Relaxed structures: Nb3VSe10

Biaxial strain was applied to Nb3VSe10 in the (001) plane. Positive strain is tensile. Indices refer to the conventional cell of the ordered crystal (Pm). The atoms and the rest of the lattice relaxed, so that the only stress is the imposed one.

Nb3VSe10 (Pm), relaxed in rev-vdW-DF2 (Quantum ESPRESSO):
{"group": "Pm", "cell": {"a": 8.104, "b": 4.921, "c": 9.026, "beta": 90.92}, "sites": [["Nb", "1a", 0.2432, 0, 0.7801], ["Nb", "1b", 0.1821, 0.5, 0.4065], ["Nb", "1b", 0.7659, 0.5, 0.2213], ["Se", "1a", 0.1201, 0, 0.4761], ["Se", "1a", 0.3454, 0, 0.0184], ["Se", "1a", 0.553, 0, 0.6591], ["Se", "1a", 0.7512, 0, 0.306], ["Se", "1a", 0.9378, 0, 0.8299], ["Se", "1b", 0.0639, 0.5, 0.1516], ["Se", "1b", 0.2511, 0.5, 0.7041], ["Se", "1b", 0.4576, 0.5, 0.3422], ["Se", "1b", 0.6524, 0.5, 0.9858], ["Se", "1b", 0.8645, 0.5, 0.5274], ["V", "1a", 0.8119, 0, 0.5916]]}

Nb3VSe10 (Pm), relaxed in BEEF-vdW (VASP):
{"group": "Pm", "cell": {"a": 8.292, "b": 4.943, "c": 9.687, "beta": 91.0}, "sites": [["Nb", "1a", 0.2346, 0, 0.7673], ["Nb", "1b", 0.1846, 0.5, 0.4089], ["Nb", "1b", 0.7682, 0.5, 0.2351], ["Se", "1a", 0.1227, 0, 0.4791], ["Se", "1a", 0.3335, 0, 0.9902], ["Se", "1a", 0.5597, 0, 0.6541], ["Se", "1a", 0.7506, 0, 0.3184], ["Se", "1a", 0.938, 0, 0.8137], ["Se", "1b", 0.0611, 0.5, 0.1717], ["Se", "1b", 0.2557, 0.5, 0.6896], ["Se", "1b", 0.4526, 0.5, 0.3449], ["Se", "1b", 0.6594, 0.5, 0.0146], ["Se", "1b", 0.8674, 0.5, 0.5247], ["V", "1a", 0.8118, 0, 0.5877]]}

Nb3VSe10 (Pm), -1% biaxial strain in the (001) plane, relaxed in r2SCAN+D3(BJ) (VASP):
{"group": "Pm", "cell": {"a": 8.054, "b": 4.86, "c": 9.085, "beta": 91.38}, "sites": [["Nb", "1a", 0.2418, 0, 0.7829], ["Nb", "1b", 0.1828, 0.5, 0.4058], ["Nb", "1b", 0.7631, 0.5, 0.219], ["Se", "1a", 0.1223, 0, 0.4791], ["Se", "1a", 0.3437, 0, 0.0187], ["Se", "1a", 0.5553, 0, 0.6616], ["Se", "1a", 0.746, 0, 0.3071], ["Se", "1a", 0.9376, 0, 0.83], ["Se", "1b", 0.0621, 0.5, 0.1535], ["Se", "1b", 0.2598, 0.5, 0.7016], ["Se", "1b", 0.4559, 0.5, 0.3385], ["Se", "1b", 0.6535, 0.5, 0.9847], ["Se", "1b", 0.8644, 0.5, 0.5261], ["V", "1a", 0.8116, 0, 0.5913]]}

Nb3VSe10 (Pm), -1% biaxial strain in the (001) plane, relaxed in rev-vdW-DF2 (Quantum ESPRESSO):
{"group": "Pm", "cell": {"a": 8.023, "b": 4.872, "c": 9.152, "beta": 90.81}, "sites": [["Nb", "1a", 0.2411, 0, 0.7812], ["Nb", "1b", 0.1822, 0.5, 0.4058], ["Nb", "1b", 0.7674, 0.5, 0.2211], ["Se", "1a", 0.1207, 0, 0.4791], ["Se", "1a", 0.3448, 0, 0.016], ["Se", "1a", 0.5497, 0, 0.6577], ["Se", "1a", 0.7508, 0, 0.3085], ["Se", "1a", 0.933, 0, 0.8284], ["Se", "1b", 0.0685, 0.5, 0.1532], ["Se", "1b", 0.252, 0.5, 0.7007], ["Se", "1b", 0.4604, 0.5, 0.3428], ["Se", "1b", 0.6547, 0.5, 0.9882], ["Se", "1b", 0.8638, 0.5, 0.5261], ["V", "1a", 0.8108, 0, 0.5913]]}

Nb3VSe10 (Pm), -1% biaxial strain in the (001) plane, relaxed in BEEF-vdW (VASP):
{"group": "Pm", "cell": {"a": 8.203, "b": 4.895, "c": 9.805, "beta": 90.77}, "sites": [["Nb", "1a", 0.2346, 0, 0.7683], ["Nb", "1b", 0.1845, 0.5, 0.4086], ["Nb", "1b", 0.7688, 0.5, 0.2345], ["Se", "1a", 0.1228, 0, 0.4814], ["Se", "1a", 0.3323, 0, 0.9889], ["Se", "1a", 0.5558, 0, 0.6531], ["Se", "1a", 0.7501, 0, 0.3201], ["Se", "1a", 0.934, 0, 0.8118], ["Se", "1b", 0.0657, 0.5, 0.1731], ["Se", "1b", 0.2566, 0.5, 0.6875], ["Se", "1b", 0.4557, 0.5, 0.3458], ["Se", "1b", 0.6617, 0.5, 0.0161], ["Se", "1b", 0.8666, 0.5, 0.5235], ["V", "1a", 0.8108, 0, 0.5875]]}

Nb3VSe10 (Pm), +1% biaxial strain in the (001) plane, relaxed in r2SCAN+D3(BJ) (VASP):
{"group": "Pm", "cell": {"a": 8.217, "b": 4.958, "c": 8.849, "beta": 91.52}, "sites": [["Nb", "1a", 0.2435, 0, 0.7809], ["Nb", "1b", 0.1827, 0.5, 0.4068], ["Nb", "1b", 0.7614, 0.5, 0.22], ["Se", "1a", 0.1219, 0, 0.4735], ["Se", "1a", 0.3443, 0, 0.0229], ["Se", "1a", 0.5616, 0, 0.664], ["Se", "1a", 0.7477, 0, 0.3023], ["Se", "1a", 0.9455, 0, 0.8329], ["Se", "1b", 0.054, 0.5, 0.1506], ["Se", "1b", 0.2566, 0.5, 0.7077], ["Se", "1b", 0.4511, 0.5, 0.3377], ["Se", "1b", 0.6507, 0.5, 0.9802], ["Se", "1b", 0.8659, 0.5, 0.5291], ["V", "1a", 0.8132, 0, 0.5915]]}

Nb3VSe10 (Pm), +1% biaxial strain in the (001) plane, relaxed in rev-vdW-DF2 (Quantum ESPRESSO):
{"group": "Pm", "cell": {"a": 8.186, "b": 4.971, "c": 8.898, "beta": 91.04}, "sites": [["Nb", "1a", 0.2451, 0, 0.779], ["Nb", "1b", 0.1817, 0.5, 0.4069], ["Nb", "1b", 0.7644, 0.5, 0.2215], ["Se", "1a", 0.1195, 0, 0.4731], ["Se", "1a", 0.3459, 0, 0.021], ["Se", "1a", 0.5566, 0, 0.6607], ["Se", "1a", 0.7517, 0, 0.3034], ["Se", "1a", 0.9427, 0, 0.8316], ["Se", "1b", 0.059, 0.5, 0.1497], ["Se", "1b", 0.2502, 0.5, 0.7075], ["Se", "1b", 0.4547, 0.5, 0.3415], ["Se", "1b", 0.6501, 0.5, 0.9831], ["Se", "1b", 0.8654, 0.5, 0.529], ["V", "1a", 0.813, 0, 0.5921]]}

Nb3VSe10 (Pm), +1% biaxial strain in the (001) plane, relaxed in BEEF-vdW (VASP):
{"group": "Pm", "cell": {"a": 8.369, "b": 4.994, "c": 9.577, "beta": 91.23}, "sites": [["Nb", "1a", 0.2329, 0, 0.7665], ["Nb", "1b", 0.1848, 0.5, 0.4095], ["Nb", "1b", 0.7682, 0.5, 0.2357], ["Se", "1a", 0.1234, 0, 0.4768], ["Se", "1a", 0.3345, 0, 0.9913], ["Se", "1a", 0.5632, 0, 0.6542], ["Se", "1a", 0.7521, 0, 0.3161], ["Se", "1a", 0.9405, 0, 0.8159], ["Se", "1b", 0.0576, 0.5, 0.1705], ["Se", "1b", 0.254, 0.5, 0.6922], ["Se", "1b", 0.4502, 0.5, 0.3447], ["Se", "1b", 0.6575, 0.5, 0.0132], ["Se", "1b", 0.8683, 0.5, 0.526], ["V", "1a", 0.8127, 0, 0.5875]]}

Nb3VSe10 (Pm), +2% biaxial strain in the (001) plane, relaxed in r2SCAN+D3(BJ) (VASP) (doubtful):
{"group": "Pm", "cell": {"a": 8.299, "b": 5.007, "c": 8.734, "beta": 91.63}, "sites": [["Nb", "1a", 0.2432, 0, 0.78], ["Nb", "1b", 0.1827, 0.5, 0.4072], ["Nb", "1b", 0.761, 0.5, 0.2204], ["Se", "1a", 0.1221, 0, 0.4705], ["Se", "1a", 0.3449, 0, 0.0248], ["Se", "1a", 0.5649, 0, 0.6654], ["Se", "1a", 0.7487, 0, 0.2997], ["Se", "1a", 0.9489, 0, 0.8347], ["Se", "1b", 0.0502, 0.5, 0.1489], ["Se", "1b", 0.2551, 0.5, 0.7107], ["Se", "1b", 0.4485, 0.5, 0.3373], ["Se", "1b", 0.6491, 0.5, 0.978], ["Se", "1b", 0.8667, 0.5, 0.5308], ["V", "1a", 0.8139, 0, 0.5915]]}

Nb3VSe10 (Pm), +2% biaxial strain in the (001) plane, relaxed in rev-vdW-DF2 (Quantum ESPRESSO):
{"group": "Pm", "cell": {"a": 8.267, "b": 5.02, "c": 8.772, "beta": 91.22}, "sites": [["Nb", "1a", 0.2465, 0, 0.7781], ["Nb", "1b", 0.1813, 0.5, 0.4073], ["Nb", "1b", 0.763, 0.5, 0.2216], ["Se", "1a", 0.1192, 0, 0.4701], ["Se", "1a", 0.3468, 0, 0.0237], ["Se", "1a", 0.5601, 0, 0.6624], ["Se", "1a", 0.7522, 0, 0.3005], ["Se", "1a", 0.9474, 0, 0.8333], ["Se", "1b", 0.0542, 0.5, 0.1478], ["Se", "1b", 0.2495, 0.5, 0.7109], ["Se", "1b", 0.4518, 0.5, 0.341], ["Se", "1b", 0.6476, 0.5, 0.9802], ["Se", "1b", 0.8663, 0.5, 0.5308], ["V", "1a", 0.8142, 0, 0.5923]]}

Nb3VSe10 (Pm), +2% biaxial strain in the (001) plane, relaxed in BEEF-vdW (VASP):
{"group": "Pm", "cell": {"a": 8.452, "b": 5.044, "c": 9.468, "beta": 91.64}, "sites": [["Nb", "1a", 0.2285, 0, 0.7662], ["Nb", "1b", 0.1853, 0.5, 0.41], ["Nb", "1b", 0.7685, 0.5, 0.236], ["Se", "1a", 0.125, 0, 0.475], ["Se", "1a", 0.3366, 0, 0.9919], ["Se", "1a", 0.5679, 0, 0.6533], ["Se", "1a", 0.7539, 0, 0.3134], ["Se", "1a", 0.9418, 0, 0.8194], ["Se", "1b", 0.0539, 0.5, 0.1692], ["Se", "1b", 0.252, 0.5, 0.6948], ["Se", "1b", 0.4477, 0.5, 0.3445], ["Se", "1b", 0.655, 0.5, 0.0117], ["Se", "1b", 0.8696, 0.5, 0.5274], ["V", "1a", 0.8143, 0, 0.587]]}

Nb3VSe10 (Pm), +2% biaxial strain in the (001) plane, other dimensions held, relaxed in r2SCAN+D3(BJ) (VASP):
{"group": "Pm", "cell": {"a": 8.299, "b": 5.007, "c": 8.966, "beta": 91.43}, "sites": [["Nb", "1a", 0.2424, 0, 0.7753], ["Nb", "1b", 0.1829, 0.5, 0.4086], ["Nb", "1b", 0.7616, 0.5, 0.2253], ["Se", "1a", 0.1227, 0, 0.4725], ["Se", "1a", 0.341, 0, 0.0146], ["Se", "1a", 0.5647, 0, 0.6627], ["Se", "1a", 0.7491, 0, 0.3047], ["Se", "1a", 0.9474, 0, 0.8275], ["Se", "1b", 0.0518, 0.5, 0.1567], ["Se", "1b", 0.2556, 0.5, 0.7054], ["Se", "1b", 0.4485, 0.5, 0.3388], ["Se", "1b", 0.6521, 0.5, 0.9886], ["Se", "1b", 0.8665, 0.5, 0.5291], ["V", "1a", 0.8137, 0, 0.59]]}

Nb3VSe10 (Pm), +2% biaxial strain in the (001) plane, other dimensions held, relaxed in rev-vdW-DF2 (Quantum ESPRESSO):
{"group": "Pm", "cell": {"a": 8.267, "b": 5.02, "c": 9.024, "beta": 90.95}, "sites": [["Nb", "1a", 0.2456, 0, 0.7731], ["Nb", "1b", 0.1817, 0.5, 0.4091], ["Nb", "1b", 0.7637, 0.5, 0.227], ["Se", "1a", 0.1199, 0, 0.4721], ["Se", "1a", 0.342, 0, 0.0128], ["Se", "1a", 0.5596, 0, 0.6596], ["Se", "1a", 0.7528, 0, 0.3058], ["Se", "1a", 0.9456, 0, 0.825], ["Se", "1b", 0.0562, 0.5, 0.1566], ["Se", "1b", 0.2497, 0.5, 0.7053], ["Se", "1b", 0.4519, 0.5, 0.3428], ["Se", "1b", 0.6516, 0.5, 0.9916], ["Se", "1b", 0.866, 0.5, 0.5289], ["V", "1a", 0.8136, 0, 0.5903]]}

Nb3VSe10 (Pm), +2% biaxial strain in the (001) plane, other dimensions held, relaxed in BEEF-vdW (VASP):
{"group": "Pm", "cell": {"a": 8.452, "b": 5.044, "c": 9.684, "beta": 90.94}, "sites": [["Nb", "1a", 0.2255, 0, 0.7614], ["Nb", "1b", 0.1861, 0.5, 0.4116], ["Nb", "1b", 0.7713, 0.5, 0.2409], ["Se", "1a", 0.1256, 0, 0.4761], ["Se", "1a", 0.3303, 0, 0.982], ["Se", "1a", 0.5662, 0, 0.6506], ["Se", "1a", 0.7562, 0, 0.3176], ["Se", "1a", 0.9379, 0, 0.8128], ["Se", "1b", 0.058, 0.5, 0.1761], ["Se", "1b", 0.2499, 0.5, 0.6904], ["Se", "1b", 0.4493, 0.5, 0.3471], ["Se", "1b", 0.6611, 0.5, 0.0216], ["Se", "1b", 0.8692, 0.5, 0.5265], ["V", "1a", 0.8134, 0, 0.5854]]}
